Relaxed structures: YFe2Si2

Films of YFe2Si2 with (100) faces were cut to different thicknesses. Each has the bulk's composition, and bare surfaces. Indices refer to the conventional cell of the ordered crystal (I4/mmm). The in-plane lattice was held at the bulk's, and all atoms relaxed.

The (100) surface of YFe2Si2 (I4/mmm), 5.9 Å film, relaxed in PBEsol (VASP) (doubtful):
15
Lattice="3.9181 0 0 0 9.4341 0 0 0 16.9187" pbc="T T F"
Si 1.959 1.269 6.472
Y 1.959 4.717 6.536
Si 1.959 8.165 6.472
Fe 0 2.388 6.567
Fe 0 7.046 6.567
Y 0 0 8.459
Fe 1.959 2.362 8.459
Si 0 3.496 8.459
Si 0 5.938 8.459
Fe 1.959 7.072 8.459
Si 1.959 1.269 10.447
Fe 0 2.388 10.352
Y 1.959 4.717 10.383
Fe 0 7.046 10.352
Si 1.959 8.165 10.447

The (100) surface of YFe2Si2 (I4/mmm), 7.8 Å film, relaxed in PBEsol (VASP) (doubtful):
20
Lattice="3.9181 0 0 0 9.4341 0 0 0 18.8781" pbc="T T F"
Si 1.959 1.307 6.434
Si 1.959 8.127 6.434
Fe 0 2.421 6.624
Y 1.959 4.717 6.565
Fe 0 7.013 6.624
Y 0 0 8.348
Fe 1.959 2.389 8.432
Fe 1.959 7.045 8.432
Si 0 3.497 8.555
Si 0 5.937 8.555
Si 1.959 1.22 10.323
Si 1.959 8.214 10.323
Fe 0 2.328 10.446
Fe 0 7.106 10.446
Y 1.959 4.717 10.53
Y 0 0 12.314
Fe 1.959 2.296 12.254
Fe 1.959 7.138 12.254
Si 0 3.41 12.444
Si 0 6.024 12.444

The (100) surface of YFe2Si2 (I4/mmm), 9.8 Å film, relaxed in PBEsol (VASP) (doubtful):
25
Lattice="3.9181 0 0 0 9.4341 0 0 0 20.8374" pbc="T T F"
Si 1.959 1.293 6.457
Si 1.959 8.141 6.457
Fe 0 2.406 6.585
Y 1.959 4.717 6.56
Fe 0 7.028 6.585
Y 0 0 8.405
Fe 1.959 2.359 8.46
Si 0 3.474 8.513
Si 0 5.96 8.513
Fe 1.959 7.075 8.46
Si 1.959 1.242 10.419
Fe 0 2.329 10.419
Y 1.959 4.717 10.419
Fe 0 7.106 10.419
Si 1.959 8.192 10.419
Si 0 3.474 12.325
Si 0 5.96 12.325
Y 0 0 12.433
Fe 1.959 2.359 12.378
Fe 1.959 7.075 12.378
Fe 0 2.406 14.252
Y 1.959 4.717 14.277
Fe 0 7.028 14.252
Si 1.959 1.293 14.38
Si 1.959 8.141 14.38
